Relaxed structures: TaC

The outermost plane of Ta on both faces of a (11-20) film of TaC was replaced by V, Nb or W. The film has 10 atoms in its cell. They relaxed, at the in-plane lattice that an earlier step gave it.

A (11-20) film of TaC, about 8 Å thick, relaxed in PBE (GPAW):
10
Lattice="5.2914 0 0 0 2.8781 0 0 0 19.1058" pbc="T T F"
Ta 2.472 1.439 6.627
C 1.014 0 6.734
C 3.539 0 7.969
Ta 0.032 1.439 8.022
C 0.884 0 9.553
Ta 2.639 1.439 9.553
C 3.539 0 11.137
Ta 0.032 1.439 11.083
C 1.014 0 12.371
Ta 2.472 1.439 12.479

A (11-20) film of TaC, about 8 Å thick, with V for the outermost Ta, relaxed in PBE (GPAW):
10
Lattice="5.2914 0 0 0 2.8781 0 0 0 18.8512" pbc="T T F"
C 1.13 0 6.693
V 2.432 1.439 6.658
C 3.516 0 7.842
Ta 0.009 1.439 7.891
C 0.848 0 9.426
Ta 2.616 1.439 9.426
C 3.516 0 11.01
Ta 0.009 1.439 10.96
C 1.13 0 12.159
V 2.432 1.439 12.193

A (11-20) film of TaC, about 8 Å thick, with Nb for the outermost Ta, relaxed in PBE (GPAW):
10
Lattice="5.2914 0 0 0 2.8781 0 0 0 18.8512" pbc="T T F"
Nb 2.471 1.439 6.477
C 1.03 0 6.631
C 3.528 0 7.851
Ta 0.028 1.439 7.901
C 0.882 0 9.426
Ta 2.642 1.439 9.426
Ta 0.028 1.439 10.95
C 3.528 0 11
C 1.03 0 12.221
Nb 2.471 1.439 12.374

A (11-20) film of TaC, about 8 Å thick, with W for the outermost Ta, relaxed in PBE (GPAW):
10
Lattice="5.2914 0 0 0 2.8781 0 0 0 18.8512" pbc="T T F"
W 2.477 1.439 6.581
C 1.078 0 6.67
C 3.526 0 7.837
Ta 0.001 1.439 7.908
C 0.849 0 9.426
Ta 2.624 1.439 9.426
Ta 0.001 1.439 10.944
C 3.526 0 11.015
C 1.078 0 12.181
W 2.477 1.439 12.27
